YIr2In (P63/mmc)

This crystal was derived from YNi2In (P63/mmc) by replacing Ni by Ir.

r2SCAN: meta-GGA DFT (VASP), gave the structure
HSE06: hybrid DFT (VASP), at the r2SCAN geometry
PBEsol: plane-wave DFT (Quantum ESPRESSO), relaxed for itself
MACE-MPA-0: machine-learned potential, relaxed for itself

Computing times, on virtual CPUs of a shared Intel Xeon server
Method | k-points | One run
r2SCAN (VASP) | 10×10×4 | not given
r2SCAN (GPAW) | 10×10×4 | 5.5 min on 8 CPUs
PBEsol (Quantum ESPRESSO) | 10×10×4 | not given
SCAN (VASP) | 10×10×4 | not given
HSE06 (VASP) | 8×8×4 | not given
MACE-MPA-0 | n/a | under 1 s on 1 CPU
One run is the wall time to compute the 8-atom cell from scratch, at fixed geometry with those k-points, plus any analysis of its bands, orbitals and charges, which differs between methods. HSE06 (VASP) takes its exact exchange from every second k-point along each axis.

HSE06 tends to make a metal's bands too wide and its moments too large, so a GGA is often nearer to measurement. The density of states is a broadened average over interpolated bands, and can be 20% or more from the value at the Fermi level itself.

The crystal is hexagonal (P63/mmc). Its primitive cell in fractional coordinates:
a, b, c = 4.539, 4.539, 8.885 Å; α, β, γ = 90°, 90°, 120°
Ir 0.3333 0.6667 0.6078
Ir 0.6667 0.3333 0.3922
Ir 0.6667 0.3333 0.1078
Ir 0.3333 0.6667 0.8922
Y 0.3333 0.6667 0.25
Y 0.6667 0.3333 0.75
In 0 0 0
In 0 0 0.5

At 0 K, MACE-MPA-0 finds no imaginary vibration in a supercell of 64 atoms.

Property | r2SCAN | HSE06 | PBEsol | MACE-MPA-0
Formation energy (eV/atom) | −0.520 | n/a | −0.387 | −0.432
Volume per atom (Å³) | 19.81 | n/a | 19.14 | 20.01
Bulk modulus (GPa) | n/a | n/a | n/a | 130
Density of states at E_F (states/eV per atom) | 0.95 | 0.57 | 1.19 | n/a

It has no band gap in r2SCAN, and the states at the Fermi level are mainly Ir d. It has none in HSE06 either.